Relaxed structures: Pb7SnSe3Te5

One point defect at a time was put into Pb7SnSe3Te5: Se-on-Pb antisite (site 5 of 7); Pb vacancy (site 6 of 7). The perfect cell has 32 atoms. Its lattice was held, and the atoms relaxed.

Pb7SnSe3Te5 (P1), relaxed in PBEsol:
32
Lattice="7.389 -2.219 -0.0023 -0.0079 -8.9022 -0.0153 2.6885 4.4275 -15.1525" pbc="T T T"
Pb 8.04 -4.468 -14.208
Pb 8.044 -0.017 -14.201
Te 5.971 -2.243 -13.236
Te 5.975 2.208 -13.228
Sn 3.999 -4.467 -12.31
Sn 4.003 -0.016 -12.302
Te 2.025 -2.243 -11.326
Te 2.029 2.208 -11.319
Pb 7.364 -6.685 -10.307
Pb 7.368 -2.234 -10.299
Te 5.225 -4.462 -9.426
Te 5.229 -0.011 -9.419
Pb 3.203 -6.683 -8.338
Pb 3.207 -2.232 -8.331
Se 8.591 -6.683 -7.533
Se 8.595 -2.232 -7.525
Pb 6.693 -4.452 -6.564
Pb 6.697 -0.001 -6.557
Se 4.708 -6.683 -5.693
Se 4.712 -2.232 -5.685
Pb 2.709 -4.458 -4.844
Pb 2.712 -0.007 -4.836
Se 0.805 -6.684 -3.877
Se 0.809 -2.233 -3.869
Pb 6.219 -6.68 -3.037
Pb 6.223 -2.229 -3.03
Te 4.164 -8.904 -2.016
Te 4.168 -4.453 -2.008
Pb 2.046 -6.679 -1.095
Pb 2.05 -2.228 -1.087
Te 0.029 -8.903 -0.038
Te 0.033 -4.452 -0.03

A neutral Se-on-Pb antisite (site 5 of 7) in Pb7SnSe3Te5 (P1), 32-atom cell, relaxed in PBEsol:
32
Lattice="7.389 -2.219 -0.0023 -0.0079 -8.9022 -0.0153 2.6885 4.4275 -15.1525" pbc="T T T"
Pb 7.949 -4.535 -14.228
Pb 8.019 -0.032 -14.112
Te 5.934 -2.313 -13.29
Te 5.923 2.102 -13.265
Sn 3.992 -4.491 -12.294
Sn 3.991 -0.018 -12.196
Te 2.012 -2.321 -11.378
Te 2.032 2.149 -11.34
Pb 7.339 -6.671 -10.303
Pb 7.379 -2.259 -10.279
Te 5.227 -4.481 -9.491
Te 5.224 -0.057 -9.486
Pb 3.237 -6.644 -8.252
Pb 3.155 -2.187 -8.311
Se 8.607 -2.194 -7.597
Se 8.626 -6.693 -7.543
Pb 6.671 -4.387 -6.529
Pb 6.666 0.138 -6.438
Se 4.754 -6.565 -5.74
Se 4.717 -2.197 -5.747
Pb 2.692 -4.395 -4.868
Pb 2.684 0.122 -4.835
Se 0.93 -2.023 -4.044
Se 0.761 -6.595 -3.884
Pb 6.282 -2.193 -3.098
Se 6.311 -6.453 -2.438
Te 4.399 -4.692 -2.073
Te 4.061 -9.054 -2.009
Pb 2.001 -2.22 -1.211
Pb 2.084 -6.783 -1.143
Te 0.039 -0.123 -0.102
Te 7.34 -6.791 -0.035

A neutral Se-on-Pb antisite (site 5 of 7) in Pb7SnSe3Te5 (P1), 32-atom cell, relaxed in r2SCAN:
32
Lattice="7.4813 -2.257 0.0062 -0.0039 -9.0408 -0.0022 2.7089 4.5179 -15.3668" pbc="T T T"
Te 10.112 -2.413 -15.313
Pb 8.003 -4.586 -14.405
Pb 8.098 -0.006 -14.263
Te 5.998 -2.372 -13.489
Te 5.989 2.117 -13.419
Sn 4.043 -4.513 -12.436
Sn 4.051 0.047 -12.316
Te 9.505 -4.636 -11.534
Te 2.058 2.166 -11.503
Pb 7.43 -6.747 -10.464
Pb 7.494 -2.278 -10.395
Te 5.317 -4.573 -9.646
Te 5.307 -0.085 -9.615
Pb 3.31 -6.728 -8.355
Pb 3.205 -2.175 -8.448
Se 8.762 -2.264 -7.73
Se 8.779 -6.84 -7.6
Pb 6.74 -4.416 -6.626
Pb 6.771 -8.783 -6.507
Se 4.84 -6.654 -5.856
Se 4.772 -2.313 -5.845
Pb 2.737 -4.351 -4.965
Pb 2.703 0.167 -4.912
Se 0.964 -2.026 -4.159
Se 0.772 -6.809 -3.956
Pb 6.332 -2.183 -3.134
Se 6.381 -6.432 -2.311
Te 4.062 -9.23 -2.019
Te 4.402 -4.788 -2.023
Pb 1.937 -2.234 -1.287
Pb 2.087 -6.9 -1.143
Te 7.499 -2.418 -0.123

A neutral Pb vacancy (site 6 of 7) in Pb7SnSe3Te5 (P1), 32-atom cell, relaxed in PBEsol:
31
Lattice="7.389 -2.219 -0.0023 -0.0079 -8.9022 -0.0153 2.6885 4.4275 -15.1525" pbc="T T T"
Te 2.794 -4.403 -15.15
Te 2.792 -0.076 -15.15
Pb 8.062 -4.45 -14.286
Pb 8.225 -0.021 -14.333
Te 5.951 -2.237 -13.217
Te 5.971 2.21 -13.206
Sn 4.04 -4.452 -12.378
Sn 4.042 -0.032 -12.32
Te 2.087 -2.244 -11.353
Te 2.107 2.202 -11.336
Pb 7.319 -2.239 -10.393
Pb 7.386 -6.698 -10.285
Te 5.262 -4.49 -9.451
Te 5.247 0.001 -9.489
Pb 3.189 -6.693 -8.318
Pb 3.196 -2.228 -8.297
Se 8.646 -6.663 -7.541
Se 8.647 -2.254 -7.523
Pb 6.659 -4.419 -6.516
Pb 6.698 -0.021 -6.476
Se 4.736 -6.689 -5.674
Se 4.736 -2.217 -5.684
Pb 2.606 -4.51 -4.77
Pb 2.597 0.041 -4.787
Se 0.731 -6.671 -3.958
Se 0.795 -2.247 -3.855
Pb 6.173 -6.71 -3.013
Pb 6.012 -2.208 -2.929
Te 4.089 -8.852 -1.985
Te 4.117 -4.497 -1.983
Pb 2.063 -2.236 -1.126

A neutral Pb vacancy (site 6 of 7) in Pb7SnSe3Te5 (P1), 32-atom cell, relaxed in r2SCAN:
31
Lattice="7.4813 -2.257 0.0062 -0.0039 -9.0408 -0.0022 2.7089 4.5179 -15.3668" pbc="T T T"
Te 2.8 -4.49 -15.313
Te 2.796 -0.043 -15.296
Pb 8.167 -4.514 -14.486
Pb 8.293 -0.009 -14.53
Te 6.001 -2.269 -13.351
Te 6.006 2.257 -13.354
Sn 4.062 -4.506 -12.578
Sn 4.073 -0.012 -12.483
Te 2.14 -2.249 -11.491
Te 2.149 2.227 -11.482
Pb 7.384 -2.262 -10.549
Pb 7.443 -6.779 -10.414
Te 5.334 0.013 -9.65
Te 5.376 -4.561 -9.535
Pb 3.216 -6.772 -8.448
Pb 3.208 -2.247 -8.403
Se 8.813 -6.766 -7.647
Se 8.814 -2.307 -7.582
Pb 6.716 -4.448 -6.61
Pb 6.756 0.008 -6.557
Se 4.858 -2.24 -5.759
Se 4.841 -6.811 -5.722
Pb 2.576 0.088 -4.85
Pb 2.584 -4.562 -4.834
Se 0.749 -6.743 -4.048
Se 0.843 -2.304 -3.892
Pb 6.177 -6.805 -3.066
Pb 6.05 -2.236 -3.002
Te 4.167 -9.02 -1.977
Te 4.191 -4.543 -2.007
Pb 2.069 -2.281 -1.169
